Relaxed structures: ScZnIn

Films of ScZnIn with (10-10) faces were cut to different thicknesses. Each has the bulk's composition, and bare surfaces. Indices refer to the conventional cell of the ordered crystal (P-62m). The in-plane lattice was held at the bulk's, and all atoms relaxed.

ScZnIn (P-62m), relaxed in PBEsol:
{"group": "P-62m", "cell": {"a": 7.584, "c": 3.463}, "sites": [["In", "3g", 0, 0.717, 0.5], ["Sc", "3f", 0, 0.38, 0], ["Zn", "1a", 0, 0, 0], ["Zn", "2d", "1/3", "2/3", 0.5]]}

The (10-10) surface of ScZnIn (P-62m), 6.6 Å film, relaxed in r2SCAN:
9
Lattice="7.6067 0 0 0 3.5369 0 0 0 17.9944" pbc="T T F"
Sc 5.306 0 6.484
Zn 7.579 1.768 6.765
In 2.779 1.768 6.956
Sc 0.896 0 8.997
Zn 3.736 0 8.997
In 5.876 1.768 8.997
In 2.779 1.768 11.038
Zn 7.579 1.768 11.23
Sc 5.306 0 11.51

The (10-10) surface of ScZnIn (P-62m), 6.6 Å film, relaxed in PBEsol:
9
Lattice="7.5827 0 0 0 3.4648 0 0 0 17.9944" pbc="T T F"
Sc 5.282 0 6.507
Zn 7.562 1.732 6.773
In 2.766 1.732 6.955
Sc 0.898 0 8.997
Zn 3.719 0 8.997
In 5.87 1.732 8.997
In 2.766 1.732 11.039
Zn 7.562 1.732 11.222
Sc 5.282 0 11.487

The (10-10) surface of ScZnIn (P-62m), 13.1 Å film, relaxed in r2SCAN:
18
Lattice="7.6067 0 0 0 3.5369 0 0 0 24.5614" pbc="T T F"
Sc 5.334 0 6.555
Zn 7.579 1.768 6.698
In 2.79 1.768 6.898
Sc 0.873 0 8.899
Zn 3.754 0 8.945
In 5.888 1.768 9.055
In 2.752 1.768 10.792
Zn 7.597 1.768 11.165
Sc 5.27 0 11.596
Sc 1.467 0 12.965
Zn 3.794 1.768 13.397
In 6.555 1.768 13.769
In 2.084 1.768 15.506
Zn 7.557 0 15.616
Sc 4.677 0 15.662
In 6.594 1.768 17.664
Zn 3.776 1.768 17.864
Sc 1.531 0 18.006

The (10-10) surface of ScZnIn (P-62m), 13.1 Å film, relaxed in PBEsol:
18
Lattice="7.5827 0 0 0 3.4648 0 0 0 24.5614" pbc="T T F"
Sc 5.306 0 6.59
Zn 7.569 1.732 6.731
In 2.779 1.732 6.918
Sc 0.882 0 8.914
Zn 3.739 0 8.96
In 5.88 1.732 9.062
In 2.731 1.732 10.814
Zn 7.574 1.732 11.17
Sc 5.246 0 11.583
Sc 1.454 0 12.979
Zn 3.783 1.732 13.392
In 6.522 1.732 13.748
In 2.089 1.732 15.499
Sc 4.673 0 15.647
Zn 7.531 0 15.601
In 6.57 1.732 17.644
Zn 3.777 1.732 17.831
Sc 1.514 0 17.971

The (10-10) surface of ScZnIn (P-62m), 19.7 Å film, relaxed in r2SCAN:
27
Lattice="7.6067 0 0 0 3.5369 0 0 0 31.1284" pbc="T T F"
Sc 5.331 0 6.562
Zn 7.577 1.768 6.7
In 2.785 1.768 6.899
Sc 0.88 0 8.899
Zn 3.75 0 8.952
In 5.897 1.768 9.049
In 2.73 1.768 10.804
Zn 7.604 1.768 11.169
Sc 5.251 0 11.556
Sc 1.462 0 13.025
Zn 3.797 1.768 13.375
In 6.551 1.768 13.731
Zn 0.019 0 15.564
Sc 4.706 0 15.564
In 2.142 1.768 15.564
In 6.551 1.768 17.397
Zn 3.797 1.768 17.753
Sc 1.462 0 18.104
Sc 5.251 0 19.572
Zn 7.604 1.768 19.96
In 2.73 1.768 20.324
In 5.897 1.768 22.079
Sc 0.88 0 22.23
Zn 3.75 0 22.177
In 2.785 1.768 24.229
Zn 7.577 1.768 24.429
Sc 5.331 0 24.566

The (10-10) surface of ScZnIn (P-62m), 19.7 Å film, relaxed in PBEsol:
27
Lattice="7.5827 0 0 0 3.4648 0 0 0 31.1284" pbc="T T F"
Sc 5.304 0 6.6
Zn 7.569 1.732 6.732
In 2.776 1.732 6.921
Sc 0.887 0 8.919
Zn 3.736 0 8.97
In 5.889 1.732 9.061
In 2.714 1.732 10.83
Zn 7.581 1.732 11.178
Sc 5.23 0 11.553
Sc 1.449 0 13.043
Zn 3.784 1.732 13.38
In 6.522 1.732 13.721
Zn 0.015 0 15.564
Sc 4.7 0 15.564
In 2.145 1.732 15.564
In 6.522 1.732 17.407
Zn 3.784 1.732 17.748
Sc 1.449 0 18.085
Sc 5.23 0 19.576
Zn 7.581 1.732 19.951
In 2.714 1.732 20.298
In 5.889 1.732 22.068
Sc 0.887 0 22.21
Zn 3.736 0 22.158
In 2.776 1.732 24.208
Zn 7.569 1.732 24.396
Sc 5.304 0 24.529
